Relaxed structures: GeSi3C3Sn

One point defect at a time was put into GeSi3C3Sn: C vacancy (next to 1 Si); C vacancy (next to 4 Si); C vacancy (next to 3 Si and 1 Sn). The perfect cell has 32 atoms. Its lattice was held, and the atoms relaxed.

GeSi3C3Sn (P3m1), relaxed in PBE (GPAW):
{"group": "P3m1", "cell": {"a": 3.378, "c": 11.579}, "sites": [["C", "1b", "1/3", "2/3", 0.5166], ["C", "1b", "1/3", "2/3", 0.995], ["C", "1c", "2/3", "1/3", 0.7285], ["Ge", "1a", 0, 0, 0.2475], ["Si", "1a", 0, 0, 0.04], ["Si", "1b", "1/3", "2/3", 0.3524], ["Si", "1c", "2/3", "1/3", 0.5668], ["Sn", "1b", "1/3", "2/3", 0.8011]]}

A neutral C vacancy (next to 1 Si) in GeSi3C3Sn (P3m1), 32-atom cell, relaxed in PBE (GPAW):
{"group": "P3m1", "cell": {"a": 6.757, "c": 11.579}, "sites": [["C", "1c", "2/3", "1/3", 0.5169], ["C", "1c", "2/3", "1/3", 0.9944], ["C", "3d", 0.1637, 0.3273, 0.5153], ["C", "3d", 0.1652, 0.3305, 0.9972], ["C", "3d", 0.3299, 0.165, 0.7304], ["Ge", "1a", 0, 0, 0.2422], ["Ge", "3d", 0.0016, 0.5008, 0.2485], ["Si", "1a", 0, 0, 0.0359], ["Si", "1b", "1/3", "2/3", 0.5705], ["Si", "1c", "2/3", "1/3", 0.3538], ["Si", "3d", 0.0012, 0.5006, 0.0389], ["Si", "3d", 0.1636, 0.3272, 0.3533], ["Si", "3d", 0.331, 0.1655, 0.5683], ["Sn", "1c", "2/3", "1/3", 0.7994], ["Sn", "3d", 0.1809, 0.3618, 0.7984]]}

A neutral C vacancy (next to 4 Si) in GeSi3C3Sn (P3m1), 32-atom cell, relaxed in PBE (GPAW):
{"group": "P3m1", "cell": {"a": 6.757, "c": 11.579}, "sites": [["C", "1a", 0, 0, 0.9863], ["C", "1c", "2/3", "1/3", 0.7274], ["C", "3d", 0.0001, 0.5001, 0.5114], ["C", "3d", 0.0006, 0.5003, 0.9912], ["C", "3d", 0.1683, 0.3366, 0.7229], ["Ge", "1b", "1/3", "2/3", 0.2486], ["Ge", "3d", 0.2674, 0.1337, 0.2496], ["Si", "1a", 0, 0, 0.4667], ["Si", "1b", "1/3", "2/3", 0.0368], ["Si", "1c", "2/3", "1/3", 0.5654], ["Si", "3d", 0.1749, 0.3498, 0.5594], ["Si", "3d", 0.3333, 0.1667, 0.0384], ["Si", "3d", 0.5098, 0.0196, 0.3473], ["Sn", "1a", 0, 0, 0.791], ["Sn", "3d", 0.0021, 0.5011, 0.7978]]}

A neutral C vacancy (next to 3 Si and 1 Sn) in GeSi3C3Sn (P3m1), 32-atom cell, relaxed in PBE (GPAW):
{"group": "P3m1", "cell": {"a": 6.757, "c": 11.579}, "sites": [["C", "1a", 0, 0, 0.5146], ["C", "1c", "2/3", "1/3", 0.7308], ["C", "3d", 0.001, 0.5005, 0.9936], ["C", "3d", 0.1624, 0.3247, 0.732], ["C", "3d", 0.5004, 0.0008, 0.5182], ["Ge", "1b", "1/3", "2/3", 0.2509], ["Ge", "3d", 0.334, 0.167, 0.2402], ["Si", "1a", 0, 0, 0.3499], ["Si", "1b", "1/3", "2/3", 0.0387], ["Si", "1c", "2/3", "1/3", 0.5695], ["Si", "3d", 0.1649, 0.3297, 0.571], ["Si", "3d", 0.3374, 0.1687, 0.0273], ["Si", "3d", 0.5037, 0.0075, 0.354], ["Sn", "1a", 0, 0, 0.8323], ["Sn", "3d", 0.0025, 0.5013, 0.8001]]}
